Computed properties of V6GaIr (Pm-3)

This crystal was built from V3Ir (Pm-3n) by making a 1 + 1 superlattice of Ir and Ga (111) planes.

We optimised the atoms and lattice with plane-wave PBEsol in Quantum ESPRESSO, keeping the symmetry. For comparison we relaxed it with the machine-learned potential MACE-MPA-0 and r2SCAN (VASP).

Computing times, on virtual CPUs of a shared Intel Xeon server
Method | k-points | One run
PBEsol (Quantum ESPRESSO) | 9×9×9 | 2.2 min on 6 CPUs
r2SCAN (VASP) | 9×9×9 | not given
OFR2 (VASP) | 9×9×9 | not given
MACE-MPA-0 | n/a | under 1 s on 1 CPU
PBEsol+DMFT (w2dynamics) | 10×10×10 | not given
One run is the wall time to compute the 8-atom cell from scratch, at fixed geometry with those k-points, plus any analysis of its bands, orbitals and charges, which differs between methods. DMFT's k-points and times are for primitive cells, which can have fewer atoms, and one run covers its bands and all the iterations of its loop.

The density of states is a broadened average over interpolated bands, and can be 20% or more from the value at the Fermi level itself.

{"space_group": "Pm-3 (No. 200)", "abc_angstrom": [4.722, 4.722, 4.722], "angles": [90, 90, 90], "sites": [["V", "6f", 0, 0.5, 0.2534], ["Ga", "1a", 0, 0, 0], ["Ir", "1b", 0.5, 0.5, 0.5]]}

Formation energy (eV/atom): PBEsol gives −0.374, MACE-MPA-0 gives −0.355, r2SCAN gives −0.411
Volume per atom (Å³): PBEsol gives 13.16, MACE-MPA-0 gives 13.57, r2SCAN gives 13.45
Bulk modulus (GPa): MACE-MPA-0 gives 175
Density of states within 0.4 eV of E_F (states/eV per atom): PBEsol gives 0.98, r2SCAN gives 0.89

It has no band gap in PBEsol, and the states at the Fermi level are mainly V d. Dynamical mean-field theory (PBEsol+DMFT in w2dynamics; U = 4.9 eV and J = 0.64 eV on V d) describes the paramagnet at 600 K. Such results depend on U and J. The paramagnet is a Fermi liquid. It has a mass enhancement of 1.3 and no large unscreened d moment.

At 0 K, MACE-MPA-0 finds no imaginary vibration in a supercell of 64 atoms.